Orthorhombic BeCd3Se2Te2 from first principles

This crystal was modelled from Be2SeTe (P-4m2) by replacing 75% of the Be by Cd in an ordered pattern.

r2SCAN: meta-GGA DFT (our DFT code), gave the structure
HSE06: hybrid DFT (VASP), at the r2SCAN geometry
PBEsol: plane-wave DFT (our DFT code), relaxed for itself

Computing times, on virtual CPUs of a shared AMD EPYC server
Method | k-points | One run
r2SCAN (our DFT code) | 5×5×5 | 97 s on 1 CPU
PBEsol (our DFT code) | 5×5×5 | 62 s on 1 CPU
r2SCAN+D3(BJ)-ATM (our DFT code) | 5×5×5 | 49 s on 1 CPU
DD-r2SCANH (our DFT code) | 3×3×3 | 65 s on 2 CPUs
HSE06 (VASP) | 3×3×3 | not given
One run is the wall time to compute the 8-atom cell from scratch, at fixed geometry with those k-points, plus any analysis of its bands, orbitals and charges, which differs between methods. One run of DD-r2SCANH (our DFT code) leaves out the run for its permittivity. Semilocal runs correct the energies, forces and stresses of HSE06 (VASP) for a coarse k-mesh, and a single run's time leaves them out.

Spin-orbit coupling is left out of the properties listed below, though the crystal holds Te. The HSE06 k-mesh is coarse, which can put its gap about 0.05 eV off.

The crystal is orthorhombic (Fmm2). Its primitive cell in extended XYZ format, in Å:
8
Lattice="-4.3707 4.2991 0 -4.3707 -4.2991 0 4.3707 0 6.0414" pbc="T T T"
Cd -4.371 -2.15 1.634
Cd -4.371 2.15 1.634
Cd 2.185 0 4.495
Be -2.185 0 4.365
Se -2.185 -1.909 3.149
Se -2.185 1.909 3.149
Te -4.128 0 5.891
Te -0.243 0 5.891

Property | Method and value
Band gap (eV) | r2SCAN gives 1.33, HSE06 gives 1.72, PBEsol gives 0.85
Formation energy (eV/atom) | r2SCAN gives −0.636, PBEsol gives −0.467
Volume per atom (Å³) | r2SCAN gives 28.38, PBEsol gives 27.59
Mean static permittivity | r2SCAN gives 10.5
Bulk modulus (GPa) | PBEsol gives 51
Harmonic-mean electron mass (m_e) | r2SCAN gives 0.132, HSE06 gives 0.137, PBEsol gives 0.097

In r2SCAN the gap is direct in this ordered cell; the valence edge is mainly Te p and Se p.

At 0 K, r2SCAN finds no imaginary vibration at the zone centre. Its r2SCAN energy of mixing from Be2SeTe and Cd2SeTe in the P-4m2 structure is +17 meV/atom.